Triclinic CrAu8Ag2 from first principles

The starting structure is a calculated one from the Alexandria database (agm006026680).

Method
PBEsol: plane-wave DFT (our DFT code), gave the structure
PET-OMat-S: machine-learned potential, relaxed for itself
r2SCAN: meta-GGA DFT (VASP), at the PBEsol geometry

Computing times, on virtual CPUs of a shared AMD EPYC server
Method | k-points | One run
PBEsol (our DFT code) | 7×7×4 | 2.6 min on 2 CPUs
r2SCAN (VASP) | 7×7×4 | not given
OFR2 (VASP) | 7×7×4 | not given
PET-OMat-S | n/a | under 1 s on 1 CPU
PBEsol+DMFT (w2dynamics) | 8×8×4 | not given
One run is the wall time to compute the 11-atom cell from scratch, at fixed geometry with those k-points, plus any analysis of its bands, orbitals and charges, which differs between methods. DMFT's k-points and times are for primitive cells, which can have fewer atoms, and one run covers its bands and all the iterations of its loop.

The density of states is a broadened average over interpolated bands, and can be 20% or more from the value at the Fermi level itself. Bulk CrAu8Ag2 was computed with parallel spins. At its relaxed geometry under PBEsol, the lower of two antiparallel starts ends about 75 meV per magnetic atom lower, so the moment, gap and stability given are not the ground state's.

Properties
Property | PBEsol | PET-OMat-S | r2SCAN
Formation energy (eV/atom) | 0.014 | −0.019 | n/a
Spin moment per atom (μB) | 0.35 | n/a | 0.38
Volume per atom (Å³) | 16.72 | 17.64 | n/a
Bulk modulus (GPa) | 157 | 108 | n/a
Density of states within 0.4 eV of E_F (states/eV per atom) | 0.38 | n/a | 0.32
Shear modulus (GPa) | 35 | 24 | n/a
Debye temperature from elasticity (K) | 191 | 161 | n/a
Highest phonon at Γ (cm⁻¹) | 187 | 171 | n/a

It has no band gap in PBEsol. Dynamical mean-field theory (PBEsol+DMFT in w2dynamics; U = 4.5 eV and J = 0.7 eV on Cr d) describes the paramagnet at 600 K. Such results depend on U and J. The paramagnet is a metal whose carriers scatter off the localised d electrons of Cr, so no mass enhancement is given. It has unscreened d moments of up to 4.4 μB.

Stability
At 0 K, PBEsol finds no imaginary vibration at the zone centre.

Structure
The crystal is triclinic (P-1). Its primitive cell in extended XYZ format, in Å:
11
Lattice="4.956 -0.0064 0.0232 -0.7832 4.9148 -0.0086 -0.1223 -0.836 7.5516" pbc="T T T"
Cr 0 0 0
Ag 1.569 0.294 5.501
Ag 2.482 3.779 2.065
Au -0.007 2.538 1.337
Au 4.057 1.534 6.229
Au 0.766 0.14 2.712
Au 3.285 3.932 4.854
Au 0.788 2.671 4.106
Au 3.262 1.401 3.46
Au 1.577 2.847 6.874
Au 2.474 1.225 0.692